Relaxed structures: LiAsSe2

In LiAsSe2, one As atom in 8 was replaced by P or Sn. All runs used one cell of 32 atoms, in which the atoms and the lattice relaxed.

LiAsSe2 (C2/m), relaxed in PBEsol (VASP):
{"group": "C2/m", "cell": {"a": 7.631, "b": 7.677, "c": 5.594, "beta": 92.74}, "sites": [["As", "4i", 0.2262, 0, 0.586], ["Li", "4g", 0, 0.251, 0], ["Se", "4h", 0, 0.245, 0.5], ["Se", "4i", 0.2487, 0.5, 0.9947]]}

LiAsSe2 (C2/m), relaxed in PBE (CP2K):
{"group": "C2/m", "cell": {"a": 7.864, "b": 7.89, "c": 5.824, "beta": 94.27}, "sites": [["As", "4i", 0.2181, 0, 0.5909], ["Li", "4g", 0, 0.2522, 0], ["Se", "4h", 0, 0.2388, 0.5], ["Se", "4i", 0.2489, 0.5, 0.0025]]}

P substituting for As in LiAsSe2 (C2/m), 1 in 8, relaxed in PBEsol (VASP):
32
Lattice="5.2832 5.093 -5.5692 5.5256 -5.1303 5.7514 5.3103 -5.7159 -5.3908" pbc="T T T"
Se 9.309 0.848 -8.218
Se 11.971 -1.816 -8.13
As 9.422 -1.684 -7.684
Se 6.66 1.037 -5.512
Se 6.663 -4.365 -5.423
Li 6.643 -1.677 -5.427
Li 9.348 1.011 -5.429
Li 9.35 -4.386 -5.337
Se 12.065 -4.374 -5.332
Se 9.337 -1.692 -5.343
Li 12.041 -1.684 -5.339
As 6.56 1.022 -3.173
As 6.57 -4.381 -3.082
As 11.972 -4.396 -2.992
Se 4.004 1.168 -2.739
Se 6.667 -1.502 -2.636
Se 9.421 1.054 -2.62
Se 12.101 -6.936 -2.47
Se 9.432 -4.27 -2.544
Se 11.991 -1.518 -2.534
As 4.171 -1.378 -2.228
P 9.626 -1.295 -2.108
As 9.539 -6.751 -2.049
Se 6.784 -4.06 0.144
Li 1.393 -1.362 0.055
Se 4.065 -1.388 0.123
Li 6.779 -1.367 0.121
Se 9.479 -1.368 0.112
Li 9.475 -4.067 0.211
Li 9.475 -9.452 0.324
Se 9.451 -6.779 0.302
As 6.707 -4.059 2.482

P substituting for As in LiAsSe2 (C2/m), 1 in 8, relaxed in PBE (CP2K):
32
Lattice="5.3899 5.1958 -5.6822 5.7413 -5.2188 5.9807 5.406 -5.9391 -5.6097" pbc="T T T"
Se 12.21 -1.901 -8.352
Se 9.543 0.769 -8.441
As 9.675 -1.75 -7.884
Se 6.81 -4.535 -5.569
Li 6.79 -1.775 -5.594
Se 6.797 1.027 -5.605
Li 9.57 -4.557 -5.502
Se 9.563 -1.783 -5.527
Li 12.349 -1.789 -5.45
Li 9.559 1.003 -5.543
Se 12.37 -4.551 -5.42
As 6.686 -4.58 -3.211
As 6.665 0.987 -3.248
As 12.251 -4.605 -3.062
Se 4.139 1.147 -2.792
Se 6.792 -1.529 -2.689
Se 9.719 -4.459 -2.591
Se 9.721 1.048 -2.609
Se 12.393 -7.115 -2.517
Se 12.296 -1.53 -2.523
As 4.294 -1.385 -2.254
As 9.845 -6.94 -2.07
P 9.922 -1.31 -2.068
Li 1.437 -1.397 0.058
Se 4.175 -1.423 0.112
Se 6.978 -4.174 0.221
Li 6.976 -1.408 0.16
Se 9.758 -1.4 0.164
Li 9.751 -9.72 0.335
Se 9.727 -6.981 0.297
Li 9.745 -4.18 0.252
As 6.869 -4.206 2.576

Sn substituting for As in LiAsSe2 (C2/m), 1 in 8, relaxed in PBEsol (VASP):
32
Lattice="5.3549 5.1617 -5.6558 5.4979 -5.1272 5.8098 5.3092 -5.6902 -5.4501" pbc="T T T"
As 9.513 -1.568 -7.808
Se 6.694 1.104 -5.584
Li 6.645 3.806 -5.601
Se 6.681 -4.321 -5.488
Li 6.712 -1.614 -5.518
Li 9.387 -4.292 -5.429
Se 12.106 -4.313 -5.404
Se 9.414 -1.589 -5.447
Li 14.807 -4.364 -5.33
As 6.594 1.09 -3.239
As 6.575 -4.349 -3.144
As 12.014 -4.335 -3.058
Se 4.097 1.207 -2.779
Se 4.03 -4.218 -2.68
Se 6.7 -1.466 -2.73
Se 6.687 -6.877 -2.592
Se 9.443 -4.211 -2.639
Se 12.112 -6.816 -2.512
Sn 9.478 -1.417 -2.188
As 4.08 -1.305 -2.234
As 9.583 -6.813 -2.051
Se 6.759 -4.055 0.147
Li 4.039 -4.018 0.128
Li 6.782 -1.356 0.145
Se 4.033 -1.322 0.102
Li 6.793 -6.775 0.22
Li 9.458 -4.033 0.234
Se 9.488 -6.782 0.284
Se 9.458 -1.353 0.352
As 6.678 -4.058 2.496
Se 4.168 -3.847 2.915
Se 6.872 -6.554 3.005

Sn substituting for As in LiAsSe2 (C2/m), 1 in 8, relaxed in r2SCAN (VASP):
32
Lattice="5.4518 5.2562 -5.7262 5.6684 -5.2087 5.9607 5.3953 -5.8657 -5.5925" pbc="T T T"
As 9.741 -1.602 -7.935
Li 6.72 3.845 -5.657
Li 6.859 -1.71 -5.61
Se 9.609 -1.656 -5.604
Se 6.833 1.074 -5.594
Se 6.784 -4.476 -5.527
Li 9.551 -4.405 -5.52
Li 15.105 -4.548 -5.378
Se 12.334 -4.432 -5.411
As 6.736 0.989 -3.268
As 6.648 -4.535 -3.203
As 12.171 -4.451 -3.087
Se 4.174 -4.41 -2.75
Se 6.911 -1.465 -2.77
Se 4.273 1.134 -2.821
Se 6.753 -6.992 -2.665
Se 9.702 -4.259 -2.677
Se 12.297 -6.898 -2.554
As 4.152 -1.288 -2.264
Sn 9.695 -1.457 -2.208
As 9.858 -6.999 -2.074
Se 4.113 -1.341 0.039
Li 4.145 -4.092 0.124
Se 9.729 -6.962 0.226
Li 6.976 -6.926 0.219
Se 6.917 -4.151 0.241
Li 6.96 -1.387 0.193
Li 9.682 -4.112 0.284
Se 9.671 -1.398 0.315
As 6.821 -4.17 2.577
Se 4.378 -3.923 2.998
Se 7.05 -6.597 3.087

Sn substituting for As in LiAsSe2 (C2/m), 1 in 8, relaxed in PBE (CP2K):
32
Lattice="5.4564 5.2577 -5.8199 5.6681 -5.2107 6.0516 5.4003 -5.8684 -5.6833" pbc="T T T"
As 9.734 -1.618 -8.058
Li 6.745 3.855 -5.752
Li 6.854 -1.699 -5.701
Se 9.61 -1.663 -5.686
Se 6.832 1.089 -5.713
Se 6.797 -4.472 -5.648
Li 9.57 -4.417 -5.611
Li 15.123 -4.531 -5.473
Se 12.357 -4.441 -5.529
As 6.675 -4.515 -3.287
As 6.733 1.038 -3.35
As 12.227 -4.462 -3.167
Se 4.227 1.183 -2.868
Se 4.145 -4.374 -2.798
Se 6.861 -1.489 -2.821
Se 6.796 -7.028 -2.71
Se 9.684 -4.315 -2.727
Se 12.352 -6.95 -2.597
As 4.182 -1.306 -2.289
Sn 9.71 -1.448 -2.209
As 9.846 -6.975 -2.1
Li 4.141 -4.103 0.134
Se 4.124 -1.348 0.06
Se 9.726 -6.955 0.246
Li 6.97 -6.934 0.228
Se 6.923 -4.151 0.221
Li 6.955 -1.388 0.214
Li 9.685 -4.121 0.305
Se 9.679 -1.393 0.358
As 6.829 -4.166 2.592
Se 4.328 -3.91 3.029
Se 7.066 -6.651 3.121
